Relaxed structures: ZrW2MoN4

Biaxial strain was applied to ZrW2MoN4 in the (001) plane. Positive strain is tensile. Indices refer to the conventional cell of the ordered crystal (P2/m). The atoms and the rest of the lattice relaxed, so that the only stress is the imposed one.

ZrW2MoN4 (P2/m), -1% biaxial strain in the (001) plane, relaxed in PBEsol (VASP):
{"group": "P2/m", "cell": {"a": 4.93, "b": 2.854, "c": 5.801, "beta": 90.01}, "sites": [["Mo", "1a", 0, 0, 0], ["N", "2m", 0.3287, 0, 0.2396], ["N", "2n", 0.1611, 0.5, 0.7543], ["W", "1c", 0, 0, 0.5], ["W", "1e", 0.5, 0.5, 0], ["Zr", "1h", 0.5, 0.5, 0.5]]}

ZrW2MoN4 (P2/m), -2% biaxial strain in the (001) plane, relaxed in PBEsol (VASP):
{"group": "P2/m", "cell": {"a": 4.88, "b": 2.826, "c": 5.831, "beta": 90.01}, "sites": [["Mo", "1a", 0, 0, 0], ["N", "2m", 0.3289, 0, 0.2396], ["N", "2n", 0.1611, 0.5, 0.7544], ["W", "1c", 0, 0, 0.5], ["W", "1e", 0.5, 0.5, 0], ["Zr", "1h", 0.5, 0.5, 0.5]]}

ZrW2MoN4 (P2/m), -3% biaxial strain in the (001) plane, relaxed in PBEsol (VASP):
{"group": "P2/m", "cell": {"a": 4.83, "b": 2.797, "c": 5.864, "beta": 90.01}, "sites": [["Mo", "1a", 0, 0, 0], ["N", "2m", 0.329, 0, 0.7604], ["N", "2n", 0.1611, 0.5, 0.2455], ["W", "1c", 0, 0, 0.5], ["W", "1e", 0.5, 0.5, 0], ["Zr", "1h", 0.5, 0.5, 0.5]]}

ZrW2MoN4 (P2/m), -3% biaxial strain in the (001) plane, other dimensions held, relaxed in PBEsol (VASP):
{"group": "P2/m", "cell": {"a": 4.83, "b": 2.797, "c": 5.772, "beta": 90.02}, "sites": [["Mo", "1a", 0, 0, 0], ["N", "2m", 0.3287, 0, 0.2401], ["N", "2n", 0.161, 0.5, 0.7544], ["W", "1c", 0, 0, 0.5], ["W", "1e", 0.5, 0.5, 0], ["Zr", "1h", 0.5, 0.5, 0.5]]}
